Relaxed structures: Hf4CN

Films of Hf4CN with (100) faces were cut to different thicknesses. Each has the bulk's composition, and bare surfaces. Indices refer to the conventional cell of the ordered crystal (Cmmm). On the tetragonal axes of the simpler crystal in which C and N aren't told apart, (100) is of the type {110}. The in-plane lattice was held at the bulk's, and all atoms relaxed.

The (100) surface of Hf4CN (Cmmm), 3.8 Å film, relaxed in PBEsol (VASP):
6
Lattice="7.5373 0 0 0 3.2737 0 0 0 16.0514" pbc="T T F"
Hf 0 0 6.632
C 3.769 0 8.026
N 0 1.637 8.026
Hf 2.27 1.637 8.026
Hf 5.268 1.637 8.026
Hf 0 0 9.42

The (100) surface of Hf4CN (Cmmm), 7.5 Å film, relaxed in PBEsol (VASP):
12
Lattice="7.5373 0 0 0 3.2737 0 0 0 19.8124" pbc="T T F"
Hf 0 0 6.681
C 3.769 0 7.945
Hf 2.238 1.637 7.996
Hf 5.299 1.637 7.996
N 0 1.637 8.108
Hf 0 0 9.594
Hf 3.769 0 10.219
N 3.769 1.637 11.704
Hf 1.531 1.637 11.816
Hf 6.007 1.637 11.816
C 0 0 11.867
Hf 3.769 0 13.131

The (100) surface of Hf4CN (Cmmm), 11.3 Å film, relaxed in PBEsol (VASP):
18
Lattice="7.5373 0 0 0 3.2737 0 0 0 23.5734" pbc="T T F"
Hf 0 0 6.667
C 3.769 0 7.98
Hf 2.245 1.637 8.006
Hf 5.293 1.637 8.006
N 0 1.637 8.078
Hf 0 0 9.568
Hf 3.769 0 10.255
C 0 0 11.787
Hf 1.55 1.637 11.787
N 3.769 1.637 11.787
Hf 5.987 1.637 11.787
Hf 3.769 0 13.318
Hf 0 0 14.005
N 0 1.637 15.496
C 3.769 0 15.593
Hf 2.245 1.637 15.568
Hf 5.293 1.637 15.568
Hf 0 0 16.907

The (100) surface of Hf4CN (Cmmm), 15.0 Å film, relaxed in PBEsol (VASP):
24
Lattice="7.5373 0 0 0 3.2737 0 0 0 27.3344" pbc="T T F"
Hf 0 0 6.672
C 3.769 0 7.977
Hf 2.244 1.637 8.006
Hf 5.293 1.637 8.006
N 0 1.637 8.084
Hf 0 0 9.574
Hf 3.769 0 10.248
C 0 0 11.799
Hf 1.545 1.637 11.794
N 3.769 1.637 11.774
Hf 5.992 1.637 11.794
Hf 3.769 0 13.308
Hf 0 0 14.026
C 3.769 0 15.536
Hf 2.224 1.637 15.54
Hf 5.313 1.637 15.54
N 0 1.637 15.56
Hf 0 0 17.086
Hf 3.769 0 17.76
Hf 1.524 1.637 19.329
N 3.769 1.637 19.25
Hf 6.013 1.637 19.329
C 0 0 19.357
Hf 3.769 0 20.662
